TiNiCo2Si2 (P21/c)

This crystal was modelled from TiCoSi (Pnma) by making a 2 + 2 superlattice of Ti and Ni (010) planes (on the ordered crystal's own axes).

Method
VASP relaxed the cell in PBEsol, with PBE PAW potentials (Si, Ti_sv, Co, Ni), a 450 eV cutoff, Gaussian smearing of 0.1 eV. That geometry also served for r2SCAN (VASP). A copy was also relaxed with the machine-learned potential PET-OMat-S.

Computing times, on virtual CPUs of a shared server
Method | k-points | One run
PBEsol (VASP) | 5×5×5 | 4.2 min on 8 CPUs
r2SCAN (VASP) | 5×5×5 | 5.3 min on 16 CPUs
PET-OMat-S | n/a | under 1 s on 1 CPU
One run is the wall time to compute the 24-atom cell from scratch, at fixed geometry with those k-points, plus any analysis of its bands, orbitals and charges, which differs between methods.

The density of states is a broadened average over interpolated bands, and can be 20% or more from the value at the Fermi level itself. The properties listed below are for a state with no moment on Co or Ni.

Structure
The crystal is monoclinic, P21/c (No. 14), with a = 7.168 Å, b = 6.764 Å, c = 5.845 Å, β = 90.2°. Its sites are Si 4e (0.393, 0.380, 0.237), 4e (0.142, 0.868, 0.276); Ni 4e (0.630, 0.167, 0.031); Ti 4e (0.129, 0.186, 0.024); Co 4e (0.372, 0.069, 0.358), 4e (0.124, 0.550, 0.155).

Stability
At 0 K, PET-OMat-S finds no imaginary vibration at the zone centre.

Properties
Formation energy (eV/atom): PBEsol gives −0.653, PET-OMat-S gives −0.590
Volume per atom (Å³): PBEsol gives 11.81, PET-OMat-S gives 12.19
Bulk modulus (GPa): PET-OMat-S gives 183
Density of states within 0.4 eV of E_F (states/eV per atom): PBEsol gives 0.75, r2SCAN gives 0.68

It has no band gap in PBEsol, and the states at the Fermi level are mainly Co d and Ti d.